Relaxed structures: YScCu2O2Se2

In YScCu2O2Se2, every Sc atom was replaced by Al, Ga or In. Each began in the structure of YScCu2O2Se2, and the atoms and the lattice relaxed within its symmetry.

YScCu2O2Se2 (P4mm), relaxed in PBEsol (VASP):
{"group": "P4mm", "cell": {"a": 3.753, "c": 8.604}, "sites": [["Cu", "2c", 0, 0.5, 0.3729], ["O", "2c", 0, 0.5, 0.8608], ["Sc", "1b", 0.5, 0.5, 0.753], ["Se", "1a", 0, 0, 0.5584], ["Se", "1b", 0.5, 0.5, 0.1807], ["Y", "1a", 0, 0, 0.9991]]}

YAlCu2O2Se2 (P4mm), unstable to distortion according to a learned potential, relaxed in PBEsol (VASP):
{"group": "P4mm", "cell": {"a": 3.69, "c": 8.683}, "sites": [["Al", "1b", 0.5, 0.5, 0.7938], ["Cu", "2c", 0, 0.5, 0.3689], ["O", "2c", 0, 0.5, 0.8528], ["Se", "1a", 0, 0, 0.5471], ["Se", "1b", 0.5, 0.5, 0.1673], ["Y", "1a", 0, 0, 0.0068]]}

YGaCu2O2Se2 (P4mm), unstable to distortion according to a learned potential, relaxed in PBEsol (VASP):
{"group": "P4mm", "cell": {"a": 3.742, "c": 8.697}, "sites": [["Cu", "2c", 0, 0.5, 0.3692], ["Ga", "1b", 0.5, 0.5, 0.7709], ["O", "2c", 0, 0.5, 0.8611], ["Se", "1a", 0, 0, 0.5484], ["Se", "1b", 0.5, 0.5, 0.1789], ["Y", "1a", 0, 0, 0.9998]]}

YInCu2O2Se2 (P4mm), unstable to distortion according to a learned potential, relaxed in PBEsol (VASP):
{"group": "P4mm", "cell": {"a": 3.837, "c": 8.654}, "sites": [["Cu", "2c", 0, 0.5, 0.3659], ["In", "1b", 0.5, 0.5, 0.7481], ["O", "2c", 0, 0.5, 0.8719], ["Se", "1a", 0, 0, 0.5483], ["Se", "1b", 0.5, 0.5, 0.1876], ["Y", "1a", 0, 0, 0.999]]}

YAlCu2O2Se2 (P4mm), held on the lattice of YScCu2O2Se2, relaxed in r2SCAN (VASP):
{"group": "P4mm", "cell": {"a": 3.781, "c": 8.74}, "sites": [["Al", "1b", 0.5, 0.5, 0.815], ["Cu", "2c", 0, 0.5, 0.367], ["O", "2c", 0, 0.5, 0.8544], ["Se", "1a", 0, 0, 0.5331], ["Se", "1b", 0.5, 0.5, 0.1593], ["Y", "1a", 0, 0, 0.0086]]}

YAlCu2O2Se2 (P4mm), held on the lattice of YScCu2O2Se2, relaxed in PBEsol (VASP):
{"group": "P4mm", "cell": {"a": 3.753, "c": 8.602}, "sites": [["Al", "1b", 0.5, 0.5, 0.8045], ["Cu", "2c", 0, 0.5, 0.366], ["O", "2c", 0, 0.5, 0.8545], ["Se", "1a", 0, 0, 0.5398], ["Se", "1b", 0.5, 0.5, 0.1641], ["Y", "1a", 0, 0, 0.0091]]}
